Relaxed structures: Ba2Sr3Pd

Films of Ba2Sr3Pd with (100) faces were cut to different thicknesses. Each has the bulk's composition, and bare surfaces. Indices refer to the conventional cell of the ordered crystal (Immm). The in-plane lattice was held at the bulk's, and all atoms relaxed.

The (100) surface of Ba2Sr3Pd (Immm), 4.4 Å film, relaxed in r2SCAN:
12
Lattice="22.5174 0 0 0 6.0463 0 0 0 15.1938" pbc="T T F"
Ba 6.86 3.023 6.337
Ba 15.657 3.023 6.337
Sr 2.228 3.023 6.379
Sr 20.289 3.023 6.379
Sr 11.259 3.023 6.882
Pd 11.259 0 6.985
Pd 0 3.023 8.209
Sr 0 0 8.312
Sr 9.031 0 8.815
Sr 13.487 0 8.815
Ba 4.398 0 8.856
Ba 18.119 0 8.856

The (100) surface of Ba2Sr3Pd (Immm), 4.4 Å film, relaxed in PBEsol:
12
Lattice="21.7552 0 0 0 5.9475 0 0 0 15.1938" pbc="T T F"
Sr 2.162 2.974 6.357
Ba 6.664 2.974 6.396
Ba 15.092 2.974 6.396
Sr 19.593 2.974 6.357
Sr 10.878 2.974 6.914
Pd 10.878 0 6.977
Pd 0 2.974 8.217
Sr 0 0 8.28
Ba 4.214 0 8.798
Sr 8.715 0 8.837
Sr 13.04 0 8.837
Ba 17.541 0 8.798

The (100) surface of Ba2Sr3Pd (Immm), 6.6 Å film, relaxed in r2SCAN:
18
Lattice="22.5174 0 0 0 6.0463 0 0 0 17.3877" pbc="T T F"
Ba 6.916 3.023 6.438
Ba 15.602 3.023 6.438
Pd 11.259 0 6.47
Sr 2.176 3.023 6.628
Sr 11.259 3.023 6.553
Sr 20.342 3.023 6.628
Sr 0 0 8.694
Ba 4.544 0 8.694
Sr 9.26 0 8.694
Sr 13.257 0 8.694
Ba 17.973 0 8.694
Pd 0 3.023 8.694
Sr 2.176 3.023 10.76
Sr 11.259 3.023 10.835
Sr 20.342 3.023 10.76
Pd 11.259 0 10.917
Ba 6.916 3.023 10.95
Ba 15.602 3.023 10.95

The (100) surface of Ba2Sr3Pd (Immm), 6.6 Å film, relaxed in PBEsol:
18
Lattice="21.7552 0 0 0 5.9475 0 0 0 17.3877" pbc="T T F"
Pd 10.878 0 6.502
Ba 6.688 2.974 6.507
Ba 15.067 2.974 6.507
Sr 10.878 2.974 6.599
Sr 2.133 2.974 6.657
Sr 19.623 2.974 6.657
Sr 0 0 8.694
Ba 4.387 0 8.694
Sr 8.912 0 8.694
Sr 12.843 0 8.694
Ba 17.368 0 8.694
Pd 0 2.974 8.694
Sr 2.133 2.974 10.731
Sr 19.623 2.974 10.731
Sr 10.878 2.974 10.789
Pd 10.878 0 10.885
Ba 6.688 2.974 10.88
Ba 15.067 2.974 10.88

The (100) surface of Ba2Sr3Pd (Immm), 11.0 Å film, relaxed in r2SCAN:
30
Lattice="22.5174 0 0 0 6.0463 0 0 0 21.7754" pbc="T T F"
Ba 6.882 3.023 6.243
Ba 15.635 3.023 6.243
Pd 11.259 0 6.439
Sr 2.171 3.023 6.548
Sr 20.346 3.023 6.548
Sr 11.259 3.023 6.553
Sr 9.224 0 8.619
Sr 13.293 0 8.619
Pd 0 3.023 8.557
Sr 0 0 8.658
Ba 4.522 0 8.67
Ba 17.995 0 8.67
Pd 11.259 0 10.888
Sr 2.057 3.023 10.888
Ba 6.941 3.023 10.888
Sr 11.259 3.023 10.888
Ba 15.576 3.023 10.888
Sr 20.461 3.023 10.888
Sr 0 0 13.117
Ba 4.522 0 13.106
Ba 17.995 0 13.106
Sr 9.224 0 13.156
Sr 13.293 0 13.156
Pd 0 3.023 13.219
Sr 2.171 3.023 15.227
Sr 11.259 3.023 15.223
Sr 20.346 3.023 15.227
Pd 11.259 0 15.337
Ba 6.882 3.023 15.533
Ba 15.635 3.023 15.533

The (100) surface of Ba2Sr3Pd (Immm), 11.0 Å film, relaxed in PBEsol:
30
Lattice="21.7552 0 0 0 5.9475 0 0 0 21.7754" pbc="T T F"
Ba 6.659 2.974 6.391
Ba 15.096 2.974 6.391
Pd 10.878 0 6.543
Sr 2.13 2.974 6.615
Sr 19.625 2.974 6.615
Sr 10.878 2.974 6.659
Pd 0 2.974 8.602
Sr 0 0 8.711
Ba 4.355 0 8.727
Sr 8.863 0 8.682
Sr 12.892 0 8.682
Ba 17.4 0 8.727
Pd 10.878 0 10.888
Sr 2.026 2.974 10.888
Ba 6.673 2.974 10.888
Sr 10.878 2.974 10.888
Ba 15.082 2.974 10.888
Sr 19.73 2.974 10.888
Ba 4.355 0 13.048
Ba 17.4 0 13.048
Sr 0 0 13.064
Sr 8.863 0 13.093
Sr 12.892 0 13.093
Pd 0 2.974 13.174
Sr 10.878 2.974 15.116
Pd 10.878 0 15.233
Sr 2.13 2.974 15.16
Sr 19.625 2.974 15.16
Ba 6.659 2.974 15.384
Ba 15.096 2.974 15.384
